Relaxed structures: BaZnO2

In BaZnO2, a fraction x of the Ba atoms was replaced by Sr. Every composition used one cell of 12 atoms with 3 of these sites, and the atoms and the lattice relaxed.

BaZnO2 (P3121), relaxed in AM05 (VASP):
{"group": "P3_121", "cell": {"a": 5.866, "c": 6.7}, "sites": [["Ba", "3a", 0, 0.3458, "2/3"], ["O", "6c", 0.1214, 0.7013, 0.9561], ["Zn", "3b", 0, 0.4164, "1/6"]]}

BaZnO2 (P3121), relaxed in SCAN+rVV10 (VASP):
{"group": "P3_121", "cell": {"a": 5.858, "c": 6.704}, "sites": [["Ba", "3a", 0, 0.3453, "2/3"], ["O", "6c", 0.1252, 0.702, 0.9587], ["Zn", "3b", 0, 0.4146, "1/6"]]}

BaZnO2 (P3121), relaxed in vdW-DF-cx (SIESTA):
{"group": "P3_121", "cell": {"a": 5.885, "c": 6.717}, "sites": [["Ba", "3a", 0, 0.3458, "2/3"], ["O", "6c", 0.1216, 0.7011, 0.9574], ["Zn", "3b", 0, 0.4137, "1/6"]]}

Ba2SrZn3O6 (C2), relaxed in AM05 (VASP):
{"group": "C2", "cell": {"a": 10.044, "b": 5.823, "c": 6.62, "beta": 91.18}, "sites": [["Ba", "4c", 0.173, 0.1719, 0.8276], ["O", "4c", 0.0594, 0.374, 0.2247], ["O", "4c", 0.1498, 0.7266, 0.8719], ["O", "4c", 0.1974, 0.9019, 0.4519], ["Sr", "2b", 0, 0.655, 0.5], ["Zn", "2a", 0, 0.5865, 0], ["Zn", "4c", 0.2077, 0.2049, 0.3362]]}

Ba2SrZn3O6 (C2), relaxed in SCAN+rVV10 (VASP):
{"group": "C2", "cell": {"a": 10.025, "b": 5.832, "c": 6.591, "beta": 91.45}, "sites": [["Ba", "4c", 0.1714, 0.1714, 0.8297], ["O", "4c", 0.0625, 0.3756, 0.222], ["O", "4c", 0.1481, 0.7243, 0.8671], ["O", "4c", 0.1978, 0.9023, 0.4506], ["Sr", "2b", 0, 0.6549, 0.5], ["Zn", "2a", 0, 0.5889, 0], ["Zn", "4c", 0.2081, 0.2045, 0.338]]}

Ba2SrZn3O6 (C2), relaxed in r2SCAN+D3(BJ) (our DFT code):
{"group": "C2", "cell": {"a": 10.025, "b": 5.819, "c": 6.592, "beta": 91.47}, "sites": [["Ba", "4c", 0.1716, 0.1716, 0.8292], ["O", "4c", 0.0627, 0.3761, 0.222], ["O", "4c", 0.1482, 0.7229, 0.8669], ["O", "4c", 0.1973, 0.9025, 0.4511], ["Sr", "2b", 0, 0.6548, 0.5], ["Zn", "2a", 0, 0.5896, 0], ["Zn", "4c", 0.208, 0.2048, 0.3376]]}

Ba2SrZn3O6 (C2), relaxed in HISS (our DFT code):
{"group": "C2", "cell": {"a": 10.039, "b": 5.811, "c": 6.6, "beta": 91.25}, "sites": [["Ba", "4c", 0.1724, 0.172, 0.8283], ["O", "4c", 0.0626, 0.3747, 0.2224], ["O", "4c", 0.1485, 0.7223, 0.869], ["O", "4c", 0.1978, 0.9041, 0.4525], ["Sr", "2b", 0, 0.6559, 0.5], ["Zn", "2a", 0, 0.5855, 0], ["Zn", "4c", 0.2092, 0.2061, 0.337]]}

Ba2SrZn3O6 (C2), relaxed in vdW-DF-cx (SIESTA):
{"group": "C2", "cell": {"a": 10.085, "b": 5.838, "c": 6.617, "beta": 91.54}, "sites": [["Ba", "4c", 0.1718, 0.1721, 0.8288], ["O", "4c", 0.0602, 0.3753, 0.2237], ["O", "4c", 0.1494, 0.7259, 0.8687], ["O", "4c", 0.1962, 0.8998, 0.4503], ["Sr", "2b", 0, 0.6544, 0.5], ["Zn", "2a", 0, 0.5914, 0], ["Zn", "4c", 0.207, 0.2041, 0.3377]]}

BaSr2Zn3O6 (C2), relaxed in r2SCAN (our DFT code):
{"group": "C2", "cell": {"a": 10.025, "b": 5.709, "c": 6.586, "beta": 91.11}, "sites": [["Ba", "2a", 0, 0.3451, 0], ["O", "4c", 0.0546, 0.6535, 0.2961], ["O", "4c", 0.1538, 0.2523, 0.6118], ["O", "4c", 0.2224, 0.1032, 0.0594], ["Sr", "4c", 0.1712, 0.8219, 0.6522], ["Zn", "2b", 0, 0.4074, 0.5], ["Zn", "4c", 0.2051, 0.7929, 0.1663]]}

BaSr2Zn3O6 (C2), relaxed in AM05 (VASP):
{"group": "C2", "cell": {"a": 10.008, "b": 5.699, "c": 6.601, "beta": 90.75}, "sites": [["Ba", "2a", 0, 0.3484, 0], ["O", "4c", 0.0547, 0.6524, 0.2954], ["O", "4c", 0.1532, 0.249, 0.6143], ["O", "4c", 0.2207, 0.11, 0.0665], ["Sr", "4c", 0.1707, 0.8198, 0.6477], ["Zn", "2b", 0, 0.4043, 0.5], ["Zn", "4c", 0.206, 0.7925, 0.1635]]}

BaSr2Zn3O6 (C2), relaxed in HISS (our DFT code):
{"group": "C2", "cell": {"a": 9.982, "b": 5.689, "c": 6.572, "beta": 90.86}, "sites": [["Ba", "2a", 0, 0.3467, 0], ["O", "4c", 0.0557, 0.6528, 0.2962], ["O", "4c", 0.1526, 0.2514, 0.6139], ["O", "4c", 0.2226, 0.1057, 0.0633], ["Sr", "4c", 0.1706, 0.8208, 0.6491], ["Zn", "2b", 0, 0.4079, 0.5], ["Zn", "4c", 0.2067, 0.7919, 0.1649]]}

SrZnO2 (P3121), relaxed in AM05 (VASP):
{"group": "P3_121", "cell": {"a": 5.681, "c": 6.528}, "sites": [["O", "6c", 0.0956, 0.6856, 0.9447], ["Sr", "3a", 0, 0.3495, "2/3"], ["Zn", "3b", 0, 0.4066, "1/6"]]}

SrZnO2 (P3121), relaxed in SCAN+rVV10 (VASP):
{"group": "P3_121", "cell": {"a": 5.674, "c": 6.493}, "sites": [["O", "6c", 0.0983, 0.6865, 0.9467], ["Sr", "3a", 0, 0.3482, "2/3"], ["Zn", "3b", 0, 0.4049, "1/6"]]}

SrZnO2 (P3121), relaxed in vdW-DF-cx (SIESTA):
{"group": "P3_121", "cell": {"a": 5.693, "c": 6.523}, "sites": [["O", "6c", 0.0942, 0.6844, 0.9451], ["Sr", "3a", 0, 0.3487, "2/3"], ["Zn", "3b", 0, 0.4034, "1/6"]]}
